Relaxed structures: TiNbW2Al12

One point defect at a time was put into TiNbW2Al12: Al vacancy (site 1 of 6); W-on-Al antisite (site 1 of 6). The perfect cell has 32 atoms. Its lattice was held, and the atoms relaxed.

TiNbW2Al12 (Pmmm), relaxed in PBEsol:
{"group": "Pmmm", "cell": {"a": 3.797, "b": 7.612, "c": 8.393}, "sites": [["Al", "1b", 0.5, 0, 0], ["Al", "1f", 0.5, 0.5, 0], ["Al", "2n", 0, 0.254, 0.5], ["Al", "2q", 0, 0, 0.248], ["Al", "2r", 0, 0.5, 0.2495], ["Al", "4v", 0.5, 0.2511, 0.2487], ["Nb", "1d", 0.5, 0, 0.5], ["Ti", "1h", 0.5, 0.5, 0.5], ["W", "2m", 0, 0.2468, 0]]}

A neutral Al vacancy (site 1 of 6) in TiNbW2Al12 (Pmmm), 32-atom cell, relaxed in r2SCAN:
{"group": "Cmmm", "cell": {"a": 7.609, "b": 16.793, "c": 7.621}, "sites": [["Al", "2a", 0, 0, 0], ["Al", "2b", 0, 0.5, 0], ["Al", "2c", 0, 0.5, 0.5], ["Al", "8m", 0.25, 0.25, 0.2547], ["Al", "8n", 0, 0.1199, 0.2546], ["Al", "8n", 0, 0.3758, 0.2519], ["Al", "8p", 0.2492, 0.124, 0], ["Al", "8q", 0.2456, 0.1201, 0.5], ["Nb", "4i", 0, 0.2497, 0], ["Ti", "4j", 0, 0.2484, 0.5], ["W", "8o", 0.2452, 0.5, 0.2451]]}

A neutral Al vacancy (site 1 of 6) in TiNbW2Al12 (Pmmm), 32-atom cell, relaxed in PBEsol:
{"group": "Cmmm", "cell": {"a": 7.594, "b": 16.786, "c": 7.612}, "sites": [["Al", "2a", 0, 0, 0], ["Al", "2b", 0, 0.5, 0], ["Al", "2c", 0, 0.5, 0.5], ["Al", "8m", 0.25, 0.25, 0.2549], ["Al", "8n", 0, 0.1198, 0.2547], ["Al", "8n", 0, 0.3757, 0.252], ["Al", "8p", 0.2491, 0.1241, 0], ["Al", "8q", 0.2451, 0.1199, 0.5], ["Nb", "4i", 0, 0.2497, 0], ["Ti", "4j", 0, 0.2484, 0.5], ["W", "8o", 0.2455, 0.5, 0.2454]]}

A neutral W-on-Al antisite (site 1 of 6) in TiNbW2Al12 (Pmmm), 32-atom cell, relaxed in r2SCAN:
{"group": "Cmmm", "cell": {"a": 7.609, "b": 16.793, "c": 7.621}, "sites": [["Al", "2a", 0, 0, 0], ["Al", "2b", 0, 0.5, 0], ["Al", "2c", 0, 0.5, 0.5], ["Al", "8m", 0.25, 0.25, 0.2541], ["Al", "8n", 0, 0.123, 0.25], ["Al", "8n", 0, 0.3758, 0.2509], ["Al", "8p", 0.2495, 0.3764, 0], ["Al", "8q", 0.2489, 0.3763, 0.5], ["Nb", "4i", 0, 0.2489, 0], ["Ti", "4j", 0, 0.2509, 0.5], ["W", "2d", 0, 0, 0.5], ["W", "8o", 0.2496, 0.5, 0.2482]]}

A neutral W-on-Al antisite (site 1 of 6) in TiNbW2Al12 (Pmmm), 32-atom cell, relaxed in PBEsol:
{"group": "Cmmm", "cell": {"a": 7.594, "b": 16.786, "c": 7.612}, "sites": [["Al", "2a", 0, 0, 0], ["Al", "2b", 0, 0.5, 0], ["Al", "2c", 0, 0.5, 0.5], ["Al", "8m", 0.25, 0.25, 0.2542], ["Al", "8n", 0, 0.1229, 0.2499], ["Al", "8n", 0, 0.3757, 0.2509], ["Al", "8p", 0.2495, 0.3764, 0], ["Al", "8q", 0.249, 0.3765, 0.5], ["Nb", "4i", 0, 0.2489, 0], ["Ti", "4j", 0, 0.2509, 0.5], ["W", "2d", 0, 0, 0.5], ["W", "8o", 0.2496, 0.5, 0.2482]]}
